Crystal record: Ga3InAsSb2P (Pm)

This crystal was modelled from Ga3AlAsSb3 (Pmm2; itself made from GaSb by substitution) by replacing 33.3% of the Sb by P in an ordered pattern, then replacing Al by In.

How was it computed?
We optimised the atoms and lattice with plane-wave r2SCAN in our DFT code, keeping the symmetry. For comparison we relaxed it with the hybrid HSE06 (our DFT code) and PBEsol (our DFT code).

Computing times, on virtual CPUs of a shared AMD EPYC server
Method | k-points | One run
r2SCAN (our DFT code) | 9×5×7 | 3.6 min on 1 CPU
r2SCAN (VASP) | 9×5×7 | not given
PBEsol (our DFT code) | 9×5×7 | 2.5 min on 1 CPU
r2SCAN+SOC (our DFT code) | 9×5×7 | 2.8 min on 4 CPUs
HSE06 (our DFT code) | 9×5×7 | 3.5 min on 8 CPUs
HSEsol (VASP) | 4×2×3 | not given
One run is the wall time to compute the 8-atom cell from scratch, at fixed geometry with those k-points, plus any analysis of its bands, orbitals and charges, which differs between methods. Semilocal runs correct the energies, forces and stresses of HSEsol (VASP) for a coarse k-mesh, and a single run's time leaves them out.

Spin-orbit coupling is left out of the properties listed below, though the crystal holds Sb. The formation energy's elemental references include orthorhombic P.

Where are the atoms?
data_Ga3InAsSb2P
_symmetry_space_group_name_H-M 'Pm'
_symmetry_Int_Tables_number 6
_cell_length_a 5.956
_cell_length_b 4.206
_cell_length_c 8.422
_cell_angle_alpha 90
_cell_angle_beta 90.15
_cell_angle_gamma 90
loop_
_atom_site_label
_atom_site_fract_x
_atom_site_fract_y
_atom_site_fract_z
In1 0.5141 0.5 0.0176
Ga1 0.0265 0 0.2471
Ga2 0.4766 0.5 0.4787
Ga3 0.9803 0 0.7571
As1 0.7792 0 0.0116
P1 0.2408 0.5 0.2531
Sb1 0.7409 0 0.4906
Sb2 0.2418 0.5 0.7442

What does the calculation predict?
Property | Method and value
Band gap (eV) | r2SCAN gives 0.32, HSE06 gives 0.64, PBEsol gives 0.00
Formation energy (eV/atom) | r2SCAN gives −0.312, HSE06 gives −0.311, PBEsol gives −0.183
Volume per atom (Å³) | r2SCAN gives 26.38, HSE06 gives 26.45, PBEsol gives 26.11
Bulk modulus (GPa) | PBEsol gives 58

In r2SCAN the gap is direct. TM in the program VASP has no result, as its relaxation didn't settle in 14 steps.

What is known of its stability?
At 0 K, r2SCAN finds no imaginary vibration at the zone centre.